Crystal record: Ag2Sn3PbAs6 (P1)

Ag2Sn3PbAs6 was built from AgSn2As3 (Cc) by replacing 25% of the Sn by Si in an ordered pattern, then replacing Si by Pb.

Structure relaxed by r2SCAN in our DFT code. Relaxed separately: PBEsol (our DFT code) and the machine-learned potential MACE-MPA-0.

Computing times, on virtual CPUs of a shared Intel Xeon server
Method | k-points | One run
r2SCAN (our DFT code) | 5×5×4 | 3.8 min on 4 CPUs
r2SCAN (VASP) | 5×5×4 | not given
PBEsol (our DFT code) | 5×5×4 | 3.8 min on 2 CPUs
SCAN+rVV10 (VASP) | 5×5×4 | not given
r2SCAN+rVV10 (our DFT code) | 5×5×4 | 3.6 min on 2 CPUs
HSE06 (our DFT code) | 2×2×2 | 3.8 min on 1 CPU
HISS (our DFT code) | 2×2×2 | 3.6 min on 1 CPU
MACE-MPA-0 | n/a | under 1 s on 1 CPU
One run is the wall time to compute the 12-atom cell from scratch, at fixed geometry with those k-points, plus any analysis of its bands, orbitals and charges, which differs between methods. Semilocal runs correct the energies, forces and stresses of HSE06 (our DFT code) and HISS (our DFT code) for a coarse k-mesh, and a single run's time leaves them out.

The crystal is triclinic (P1). Its primitive cell in extended XYZ format, in Å:
12
Lattice="3.7107 -6.4959 0.0317 3.6992 6.4892 0.0057 -2.4074 -0.0119 7.0383" pbc="T T T"
As 2.531 1.053 6.09
As 3.808 -0.993 2.594
As 3.571 3.258 2.609
As 2.43 -3.263 6.225
As -1.304 -1.077 6.105
As -0.089 0.958 2.497
Ag 1.273 -5.428 7.025
Ag 2.503 5.399 3.567
Pb 2.506 -3.267 3.454
Sn 1.266 3.229 6.984
Sn 1.146 -1.055 6.978
Sn 2.329 1.052 3.412

Ag has 4 As at 2.55 to 2.62 Å; Sn has 4 As at 2.59 to 2.69 Å.

At 0 K, MACE-MPA-0 finds no imaginary vibration at the zone centre.

Property | Method and value
Formation energy (eV/atom) | r2SCAN gives −0.013, PBEsol gives 0.060, MACE-MPA-0 gives 0.015
Volume per atom (Å³) | r2SCAN gives 28.27, PBEsol gives 27.80, MACE-MPA-0 gives 29.03
Bulk modulus (GPa) | MACE-MPA-0 gives 44

It has no band gap in r2SCAN.